Relaxed structures: SnO2

In strained SnO2, one O atom in 16 was replaced by N, F or P. All runs used one cell of 24 atoms, in which the atoms and the lattice normal to the strained plane relaxed.

N substituting for O in SnO2 (P42/mnm), under +2% of biaxial strain in the (001) plane, 1 in 16, spin-polarized, relaxed in PBEsol (VASP):
{"group": "Imm2", "cell": {"a": 6.869, "b": 12.777, "c": 6.869}, "sites": [["N", "2a", 0, 0, 0.1965], ["O", "2a", 0, 0, 0.8046], ["O", "2b", 0, 0.5, 0.1929], ["O", "2b", 0, 0.5, 0.8058], ["O", "4d", 0, 0.2504, 0.8056], ["O", "4d", 0, 0.2515, 0.1933], ["O", "8e", 0.1931, 0.3753, 0.5002], ["O", "8e", 0.1944, 0.1259, 0.5011], ["Sn", "2a", 0, 0, 0.5057], ["Sn", "2b", 0, 0.5, 0.4984], ["Sn", "4d", 0, 0.1266, 0.9982], ["Sn", "4d", 0, 0.25, 0.4986], ["Sn", "4d", 0, 0.3752, 0.9998]]}

F substituting for O in SnO2 (P42/mnm), under +2% of biaxial strain in the (001) plane, 1 in 16, relaxed in PBEsol (VASP):
{"group": "Imm2", "cell": {"a": 6.869, "b": 12.934, "c": 6.869}, "sites": [["F", "2a", 0, 0, 0.2015], ["O", "2a", 0, 0, 0.8229], ["O", "2b", 0, 0.5, 0.1939], ["O", "2b", 0, 0.5, 0.804], ["O", "4d", 0, 0.2512, 0.1912], ["O", "4d", 0, 0.2544, 0.8008], ["O", "8e", 0.192, 0.1235, 0.501], ["O", "8e", 0.1963, 0.3754, 0.4997], ["Sn", "2a", 0, 0, 0.5237], ["Sn", "2b", 0, 0.5, 0.4989], ["Sn", "4d", 0, 0.1326, 0.9897], ["Sn", "4d", 0, 0.2502, 0.4958], ["Sn", "4d", 0, 0.3772, 0.9986]]}

P substituting for O in SnO2 (P42/mnm), under +2% of biaxial strain in the (001) plane, 1 in 16, spin-polarized, relaxed in PBEsol (VASP):
24
Lattice="4.8569 4.8569 0 4.8569 -4.8569 0 0 4.8569 -6.5454" pbc="T T T"
Sn 4.878 0.048 -6.534
O 6.319 6.364 -6.545
O 3.886 0.86 -4.911
Sn 2.441 2.37 -4.911
Sn 7.218 2.714 -4.911
O 1.033 3.984 -4.911
O 5.829 4.066 -4.911
P 3.422 5.48 -4.911
Sn 4.878 0.048 -3.288
O 1.462 1.507 -3.278
O 3.451 3.203 -3.255
O 6.229 1.636 -3.22
O 8.259 3.405 -3.227
Sn 4.915 4.803 -3.137
O 5.879 -0.898 -1.714
O 3.883 0.881 -1.687
O 8.74 0.881 -1.591
Sn 2.45 2.391 -1.646
Sn 7.307 2.391 -1.631
O 5.879 3.959 -1.563
O 6.229 -3.221 -0.057
Sn 4.915 -0.054 -0.14
O 3.451 -1.654 -0.023
O 3.402 3.405 -0.05
